Relaxed structures: Mg2CdZn3O6

In Mg2CdZn3O6, one O atom in 18 (site 3 of 6) was replaced by H, N or F. All runs used one cell of 36 atoms, in which the atoms and the lattice relaxed.

H substituting for O (site 3 of 6) in Mg2CdZn3O6 (P3m1), 1 in 18, relaxed in PBE (Quantum ESPRESSO):
{"group": "P31m", "cell": {"a": 5.826, "c": 16.097}, "sites": [["Cd", "3c", 0, 0.3339, 0.995], ["H", "1a", 0, 0, 0.3751], ["Mg", "1a", 0, 0, 0.1784], ["Mg", "2b", "1/3", "2/3", 0.1794], ["Mg", "3c", 0, 0.3507, 0.3415], ["O", "1a", 0, 0, 0.0577], ["O", "1a", 0, 0, 0.6899], ["O", "2b", "1/3", "2/3", 0.0586], ["O", "2b", "1/3", "2/3", 0.3758], ["O", "2b", "1/3", "2/3", 0.6926], ["O", "3c", 0, 0.3306, 0.221], ["O", "3c", 0, 0.3326, 0.8536], ["O", "3c", 0, 0.3327, 0.5313], ["Zn", "1a", 0, 0, 0.5173], ["Zn", "1a", 0, 0, 0.8201], ["Zn", "2b", "1/3", "2/3", 0.5034], ["Zn", "2b", "1/3", "2/3", 0.8215], ["Zn", "3c", 0, 0.3364, 0.6632]]}

N substituting for O (site 3 of 6) in Mg2CdZn3O6 (P3m1), 1 in 18, spin-polarized, relaxed in PBE (Quantum ESPRESSO):
{"group": "P31m", "cell": {"a": 5.778, "c": 16.287}, "sites": [["Cd", "3c", 0, 0.3301, 0.9967], ["Mg", "1a", 0, 0, 0.1826], ["Mg", "2b", "1/3", "2/3", 0.1776], ["Mg", "3c", 0, 0.3435, 0.338], ["N", "1a", 0, 0, 0.3766], ["O", "1a", 0, 0, 0.0605], ["O", "1a", 0, 0, 0.6983], ["O", "2b", "1/3", "2/3", 0.0566], ["O", "2b", "1/3", "2/3", 0.3761], ["O", "2b", "1/3", "2/3", 0.6984], ["O", "3c", 0, 0.333, 0.8589], ["O", "3c", 0, 0.3339, 0.5379], ["O", "3c", 0, 0.3375, 0.2164], ["Zn", "1a", 0, 0, 0.495], ["Zn", "1a", 0, 0, 0.821], ["Zn", "2b", "1/3", "2/3", 0.4994], ["Zn", "2b", "1/3", "2/3", 0.8213], ["Zn", "3c", 0, 0.3331, 0.6605]]}

F substituting for O (site 3 of 6) in Mg2CdZn3O6 (P3m1), 1 in 18, relaxed in PBE (Quantum ESPRESSO):
{"group": "P31m", "cell": {"a": 5.816, "c": 16.21}, "sites": [["Cd", "3c", 0, 0.3329, 0.9947], ["F", "1a", 0, 0, 0.3664], ["Mg", "1a", 0, 0, 0.1776], ["Mg", "2b", "1/3", "2/3", 0.1776], ["Mg", "3c", 0, 0.3494, 0.3391], ["O", "1a", 0, 0, 0.0575], ["O", "1a", 0, 0, 0.6888], ["O", "2b", "1/3", "2/3", 0.0574], ["O", "2b", "1/3", "2/3", 0.3752], ["O", "2b", "1/3", "2/3", 0.6959], ["O", "3c", 0, 0.3312, 0.8544], ["O", "3c", 0, 0.3324, 0.2189], ["O", "3c", 0, 0.3356, 0.534], ["Zn", "1a", 0, 0, 0.5311], ["Zn", "1a", 0, 0, 0.8193], ["Zn", "2b", "1/3", "2/3", 0.5015], ["Zn", "2b", "1/3", "2/3", 0.823], ["Zn", "3c", 0, 0.3416, 0.6643]]}
